Relaxed structures: CrNi3Tl2Se4

A uniaxial stress strained CrNi3Tl2Se4 along [001]. Positive strain is tensile. The atoms and the rest of the lattice relaxed, so that the only stress is the imposed one.

CrNi3Tl2Se4 (P-4m2), spin-polarized, relaxed in PBE (VASP):
{"group": "P-4m2", "cell": {"a": 3.92, "c": 14.098}, "sites": [["Cr", "1b", 0.5, 0.5, 0], ["Ni", "1a", 0, 0, 0], ["Ni", "1c", 0.5, 0.5, 0.5], ["Ni", "1d", 0, 0, 0.5], ["Se", "2g", 0, 0.5, 0.5969], ["Se", "2g", 0, 0.5, 0.8991], ["Tl", "2g", 0, 0.5, 0.2787]]}

CrNi3Tl2Se4 (P-4m2), -1% uniaxial strain along [001], spin-polarized, relaxed in PBE (VASP):
{"group": "P-4m2", "cell": {"a": 3.93, "c": 13.962}, "sites": [["Cr", "1b", 0.5, 0.5, 0], ["Ni", "1a", 0, 0, 0], ["Ni", "1c", 0.5, 0.5, 0.5], ["Ni", "1d", 0, 0, 0.5], ["Se", "2g", 0, 0.5, 0.5973], ["Se", "2g", 0, 0.5, 0.8988], ["Tl", "2g", 0, 0.5, 0.2779]]}

CrNi3Tl2Se4 (P-4m2), -0.5% uniaxial strain along [001], spin-polarized, relaxed in PBE (VASP):
{"group": "P-4m2", "cell": {"a": 3.925, "c": 14.032}, "sites": [["Cr", "1b", 0.5, 0.5, 0], ["Ni", "1a", 0, 0, 0], ["Ni", "1c", 0.5, 0.5, 0.5], ["Ni", "1d", 0, 0, 0.5], ["Se", "2g", 0, 0.5, 0.5971], ["Se", "2g", 0, 0.5, 0.899], ["Tl", "2g", 0, 0.5, 0.2783]]}

CrNi3Tl2Se4 (P-4m2), +0.5% uniaxial strain along [001], spin-polarized, relaxed in PBE (VASP):
{"group": "P-4m2", "cell": {"a": 3.912, "c": 14.173}, "sites": [["Cr", "1b", 0.5, 0.5, 0], ["Ni", "1a", 0, 0, 0], ["Ni", "1c", 0.5, 0.5, 0.5], ["Ni", "1d", 0, 0, 0.5], ["Se", "2g", 0, 0.5, 0.5967], ["Se", "2g", 0, 0.5, 0.8992], ["Tl", "2g", 0, 0.5, 0.2788]]}

CrNi3Tl2Se4 (P-4m2), +1% uniaxial strain along [001], spin-polarized, relaxed in PBE (VASP):
{"group": "P-4m2", "cell": {"a": 3.906, "c": 14.244}, "sites": [["Cr", "1b", 0.5, 0.5, 0], ["Ni", "1a", 0, 0, 0], ["Ni", "1c", 0.5, 0.5, 0.5], ["Ni", "1d", 0, 0, 0.5], ["Se", "2g", 0, 0.5, 0.5966], ["Se", "2g", 0, 0.5, 0.8994], ["Tl", "2g", 0, 0.5, 0.2791]]}

CrNi3Tl2Se4 (P-4m2), +1% uniaxial strain along [001], other dimensions held, spin-polarized, relaxed in PBE (VASP):
{"group": "P-4m2", "cell": {"a": 3.919, "c": 14.244}, "sites": [["Cr", "1b", 0.5, 0.5, 0], ["Ni", "1a", 0, 0, 0], ["Ni", "1c", 0.5, 0.5, 0.5], ["Ni", "1d", 0, 0, 0.5], ["Se", "2g", 0, 0.5, 0.5961], ["Se", "2g", 0, 0.5, 0.9], ["Tl", "2g", 0, 0.5, 0.2803]]}
